Computed properties of CdSiCl6 (R-3)

This crystal was derived from CdSnCl6 (R-3) by replacing Sn by Si.

Structure relaxed by HSE06 in the program VASP. Also run on that structure: GLLB-SC (GPAW). Relaxed separately: r2SCAN (VASP) and the machine-learned potential SevenNet-0+D3(BJ).

Computing times, on virtual CPUs of a shared AMD EPYC server
Method | k-points | One run
HSE06 (VASP) | 2×2×2 | not given
r2SCAN (VASP) | 5×5×5 | not given
GLLB-SC (GPAW) | 5×5×5 | 2.1 min on 2 CPUs
mBEEF (VASP) | 5×5×5 | not given
DD-r2SCANH (VASP) | 3×3×3 | not given
SevenNet-0+D3(BJ) | n/a | under 1 s on 1 CPU
One run is the wall time to compute the 8-atom cell from scratch, at fixed geometry with those k-points, plus any analysis of its bands, orbitals and charges, which differs between methods. One run of DD-r2SCANH (VASP) leaves out the run for its permittivity. Semilocal runs correct the energies, forces and stresses of HSE06 (VASP) for a coarse k-mesh, and a single run's time leaves them out.

The HSE06 k-mesh is coarse, which can put its gap about 0.1 eV off.

data_CdSiCl6
_symmetry_space_group_name_H-M 'R-3'
_symmetry_Int_Tables_number 148
_cell_length_a 6.148
_cell_length_b 6.148
_cell_length_c 16.613
_cell_angle_alpha 90
_cell_angle_beta 90
_cell_angle_gamma 120
loop_
_atom_site_label
_atom_site_fract_x
_atom_site_fract_y
_atom_site_fract_z
Cl1 0.0329 0.3759 0.0906
Cd1 0 0 0
Si1 0 0 0.5

Cd has 6 Cl at 2.68 Å; Si has 6 Cl at 2.21 Å.

Property | Method and value
Band gap (eV) | HSE06 gives 3.65, r2SCAN gives 2.86, GLLB-SC gives 4.29
Formation energy (eV/atom) | HSE06 gives −1.014, r2SCAN gives −1.150, SevenNet-0+D3(BJ) gives −1.094
Volume per atom (Å³) | HSE06 gives 22.66, r2SCAN gives 22.28, SevenNet-0+D3(BJ) gives 22.37
Bulk modulus (GPa) | HSE06 gives 29, r2SCAN gives 34, SevenNet-0+D3(BJ) gives 29
Harmonic-mean electron mass (m_e) | r2SCAN gives 0.501, GLLB-SC gives 0.555
Harmonic-mean hole mass (m_e) | r2SCAN gives 1.85, GLLB-SC gives 1.89
Shear modulus (GPa) | HSE06 gives 16, r2SCAN gives 19, SevenNet-0+D3(BJ) gives 13

In HSE06 the gap is indirect; the valence edge is mainly Cl p; the conduction edge is mainly Cd s, Cl p and Si s.

At 0 K, PBEsol in the program GPAW finds no imaginary vibration at the zone centre.